Relaxed structures: NaAuPbSe2

One point defect at a time was put into NaAuPbSe2: Se interstitial; Au interstitial. The perfect cell has 30 atoms. Its lattice was held, and the atoms relaxed.

A neutral Se interstitial in NaAuPbSe2 (P-1), 30-atom cell, relaxed in r2SCAN:
31
Lattice="7.3284 -4.8954 0.0072 -1.5504 4.8954 7.7073 -7.3284 -9.7908 -0.0073" pbc="T T T"
Se 2.041 -6.297 0.273
Se 2.162 -1.319 0.314
Au -0.54 -9.832 0.736
Se 1.565 -11.114 1.051
Pb 3.399 -4.244 1.757
Na -0.18 -2.378 1.783
Na -0.282 -7.144 1.897
Pb -4.007 -4.021 1.948
Na -0.678 -12.632 2.011
Pb -3.966 -9.049 1.963
Se -2.525 -1.465 3.25
Se -2.623 -6.095 3.383
Se 4.654 -1.382 3.519
Au -0.643 -9.832 3.727
Au -0.572 -4.812 3.693
Au -0.61 -0.145 3.917
Se 1.484 -3.538 3.967
Se -6.037 -8.472 4.246
Se 1.318 -8.439 4.17
Na -1.171 -7.491 5.537
Pb 2.898 -5.546 5.616
Pb -4.72 -5.613 5.739
Pb 2.614 -0.849 5.725
Na -1.013 2.436 5.734
Na -1.159 -2.712 5.827
Se 0.231 -5.245 6.528
Se -3.373 -8.483 7.152
Se -3.655 -3.439 7.346
Se -3.368 1.44 7.282
Au -8.69 -4.879 7.564
Au -1.413 0.04 7.585

A neutral Se interstitial in NaAuPbSe2 (P-1), 30-atom cell, relaxed in PBEsol:
31
Lattice="7.2136 -4.8047 -0.0158 -1.5504 4.8046 7.7153 -7.2123 -9.6076 0.015" pbc="T T T"
Se 2.06 -6.194 0.255
Se 2.138 -1.318 0.305
Au -0.524 -9.671 0.69
Se 1.577 -10.931 1.026
Pb 3.323 -4.083 1.752
Na -0.187 -2.362 1.812
Na -0.287 -6.985 1.869
Pb -3.939 -3.925 1.944
Na -0.649 -12.411 2.04
Pb -3.899 -8.844 1.971
Se -2.505 -1.409 3.264
Se -2.63 -6.027 3.401
Se 4.537 -1.385 3.49
Au -0.639 -9.654 3.636
Au -0.593 -4.756 3.783
Se 1.445 -3.458 4.02
Au -0.586 -0.137 3.984
Se 1.303 -8.263 4.131
Se -5.902 -8.271 4.27
Na -1.159 -7.398 5.561
Pb 2.854 -5.501 5.603
Pb -4.671 -5.552 5.731
Pb 2.553 -0.862 5.732
Na -1.02 2.429 5.722
Na -1.206 -2.623 5.839
Se 0.205 -5.108 6.498
Se -3.38 -8.292 7.207
Se -3.359 1.41 7.298
Se -3.659 -3.363 7.354
Au -8.601 -4.795 7.63
Au -1.382 0.046 7.55

A neutral Au interstitial in NaAuPbSe2 (P-1), 30-atom cell, relaxed in r2SCAN:
31
Lattice="7.3284 -4.8954 0.0072 -1.5504 4.8954 7.7073 -7.3284 -9.7908 -0.0073" pbc="T T T"
Au -0.001 0.004 0.081
Au -0.062 -5.021 0.175
Se 2.062 -11.183 0.313
Se 1.942 -1.418 0.365
Se 1.908 -6.24 0.86
Na -0.273 -12.105 1.932
Pb -4.094 -9.013 1.871
Pb -3.993 -4.186 1.941
Na -0.393 -2.488 1.895
Na -0.48 -7.481 2.022
Pb 3.402 -3.927 1.997
Se -2.716 -1.313 3.308
Se 4.612 -1.377 3.447
Se -2.828 -6.393 3.535
Au -0.86 -5.015 3.847
Au -0.708 -0.035 3.789
Au -0.732 -9.865 3.936
Se -6.101 -8.419 4.177
Se 1.258 -8.534 4.276
Se 1.132 -3.691 4.255
Na -1.695 -2.556 5.551
Pb 2.808 -0.546 5.661
Na -1.141 -7.455 5.813
Pb -4.842 -5.759 5.827
Pb 2.519 -5.805 5.77
Na -1.161 2.242 5.811
Au 0.916 -2.579 6.498
Se -3.522 1.233 7.29
Se -3.529 -3.64 7.391
Se -3.498 -8.352 7.5
Au -1.431 -4.864 7.634

A neutral Au interstitial in NaAuPbSe2 (P-1), 30-atom cell, relaxed in PBEsol:
31
Lattice="7.2136 -4.8047 -0.0158 -1.5504 4.8046 7.7153 -7.2123 -9.6076 0.015" pbc="T T T"
Au -0.024 -0.004 0.093
Au -0.066 -4.928 0.181
Se 2.095 -11.036 0.298
Se 1.935 -1.391 0.354
Se 1.906 -6.136 0.844
Na -0.331 -11.776 1.863
Pb -4.016 -8.806 1.883
Na -0.382 -2.451 1.91
Na -0.472 -7.346 2.039
Pb -3.91 -4.095 1.967
Pb 3.306 -3.807 1.997
Se -2.731 -1.304 3.282
Se 4.481 -1.335 3.527
Se -2.841 -6.337 3.575
Au -0.738 0.016 3.671
Au -0.912 -4.918 3.856
Au -0.726 -9.676 3.997
Se -6.011 -8.22 4.122
Se 1.27 -8.349 4.254
Se 1.096 -3.645 4.254
Na -1.601 -2.298 5.589
Pb 2.602 -0.612 5.684
Na -1.147 -7.322 5.834
Pb 2.483 -5.761 5.773
Na -1.146 2.186 5.822
Pb -4.764 -5.659 5.851
Au 0.897 -2.835 6.643
Se -3.507 1.254 7.313
Se -3.441 -3.545 7.38
Se -3.531 -8.224 7.473
Au -1.294 -4.694 7.545
